Relaxed structures: Ga5AlN5As

One point defect at a time was put into Ga5AlN5As: Ga vacancy (site 2 of 5); As vacancy; Al interstitial. The perfect cell has 48 atoms. Its lattice was held, and the atoms relaxed.

Ga5AlN5As (P3m1), relaxed in PBEsol:
{"group": "P3m1", "cell": {"a": 3.277, "c": 16.531}, "sites": [["Al", "1b", "1/3", "2/3", 0.2997], ["As", "1c", "2/3", "1/3", 0.3806], ["Ga", "1b", "1/3", "2/3", 0.684], ["Ga", "1b", "1/3", "2/3", 0.9934], ["Ga", "1c", "2/3", "1/3", 0.1483], ["Ga", "1c", "2/3", "1/3", 0.5291], ["Ga", "1c", "2/3", "1/3", 0.8387], ["N", "1b", "1/3", "2/3", 0.186], ["N", "1b", "1/3", "2/3", 0.5646], ["N", "1b", "1/3", "2/3", 0.8751], ["N", "1c", "2/3", "1/3", 0.0304], ["N", "1c", "2/3", "1/3", 0.72]]}

A neutral Ga vacancy (site 2 of 5) in Ga5AlN5As (P3m1), 48-atom cell, spin-polarized, relaxed in PBEsol:
{"group": "P3m1", "cell": {"a": 6.553, "c": 16.531}, "sites": [["Al", "1a", 0, 0, 0.7075], ["Al", "3d", 0.0115, 0.5057, 0.7069], ["As", "1c", "2/3", "1/3", 0.6205], ["As", "3d", 0.1644, 0.3288, 0.6145], ["Ga", "1a", 0, 0, 0.0137], ["Ga", "1c", "2/3", "1/3", 0.1598], ["Ga", "1c", "2/3", "1/3", 0.4586], ["Ga", "1c", "2/3", "1/3", 0.8591], ["Ga", "3d", 0.0028, 0.5014, 0.0139], ["Ga", "3d", 0.1577, 0.3154, 0.4222], ["Ga", "3d", 0.1628, 0.3255, 0.1721], ["Ga", "3d", 0.1666, 0.3332, 0.8589], ["Ga", "3d", 0.502, 0.0039, 0.3063], ["N", "1a", 0, 0, 0.1298], ["N", "1a", 0, 0, 0.4541], ["N", "1a", 0, 0, 0.8203], ["N", "1c", "2/3", "1/3", 0.2754], ["N", "1c", "2/3", "1/3", 0.9758], ["N", "3d", 0.0036, 0.5018, 0.1302], ["N", "3d", 0.1665, 0.3331, 0.9749], ["N", "3d", 0.1698, 0.3395, 0.2881], ["N", "3d", 0.5002, 0.0003, 0.8199], ["N", "3d", 0.5029, 0.0057, 0.4285]]}

A neutral As vacancy in Ga5AlN5As (P3m1), 48-atom cell, spin-polarized, relaxed in PBEsol:
{"group": "P3m1", "cell": {"a": 6.553, "c": 16.531}, "sites": [["Al", "1b", "1/3", "2/3", 0.7009], ["Al", "3d", 0.2709, 0.1355, 0.6978], ["As", "3d", 0.5072, 0.0144, 0.6192], ["Ga", "1a", 0, 0, 0.1614], ["Ga", "1a", 0, 0, 0.4954], ["Ga", "1a", 0, 0, 0.8527], ["Ga", "1b", "1/3", "2/3", 0.0057], ["Ga", "1b", "1/3", "2/3", 0.3156], ["Ga", "3d", 0.3303, 0.1652, 0.3181], ["Ga", "3d", 0.3342, 0.1671, 0.0063], ["Ga", "3d", 0.5001, 0.0002, 0.1619], ["Ga", "3d", 0.5015, 0.003, 0.4673], ["Ga", "3d", 0.502, 0.004, 0.8498], ["N", "1a", 0, 0, 0.2795], ["N", "1a", 0, 0, 0.9701], ["N", "1b", "1/3", "2/3", 0.1242], ["N", "1b", "1/3", "2/3", 0.4355], ["N", "1b", "1/3", "2/3", 0.8132], ["N", "3d", 0.3323, 0.1661, 0.4364], ["N", "3d", 0.333, 0.1665, 0.8122], ["N", "3d", 0.3338, 0.1669, 0.1245], ["N", "3d", 0.5, 0.0001, 0.2804], ["N", "3d", 0.5001, 0.0001, 0.9683]]}

A neutral Al interstitial in Ga5AlN5As (P3m1), 48-atom cell, relaxed in PBEsol:
49
Lattice="6.5535 0 0 -3.2767 5.6755 0 0 0 16.5315" pbc="T T T"
Ga 1.624 0.979 0.086
Ga 4.923 0.979 0.085
Ga 0 3.828 0.145
Ga 3.277 3.845 0.086
N 1.64 0.937 2.025
N 4.921 0.937 2.023
N 3.282 3.779 2.031
N 0.006 3.787 2.056
Ga -1.626 2.824 2.549
Ga 3.283 0 2.562
Ga 1.638 2.826 2.551
Ga -3.273 5.668 2.572
N -1.602 2.778 4.476
N 1.627 2.781 4.478
N 0.014 5.632 4.492
N 3.287 5.616 4.523
Ga 1.666 0.898 5.022
Ga 4.912 0.899 5.033
Ga 0.01 3.746 5.038
Ga 3.291 3.681 4.963
N 3.299 3.633 6.866
N 1.641 0.837 6.958
N 4.952 0.839 6.977
N 0.018 3.718 6.988
Al 3.3 5.543 7.289
Ga 1.653 2.726 7.479
Ga 4.945 2.734 7.502
Ga 0.018 5.597 7.584
Ga 3.34 4.674 9.445
As 1.581 2.95 9.917
As -1.589 2.878 9.98
As 3.187 0.198 10.053
As -0.055 0.249 11.343
Al 0.031 3.944 11.515
Al 1.923 1.321 11.836
Al 4.505 1.266 11.839
Al 3.247 3.606 11.903
N -0.007 3.865 13.428
N 1.658 1.054 13.703
N 4.862 1.061 13.702
N 3.279 3.858 13.761
Ga -0.014 0.1 14.103
Ga 3.26 0.071 14.191
Ga -1.632 2.928 14.209
Ga 1.627 2.928 14.206
N 3.273 0.02 16.109
N -0.004 0.053 16.077
N -1.617 2.895 16.126
N 1.618 2.895 16.123
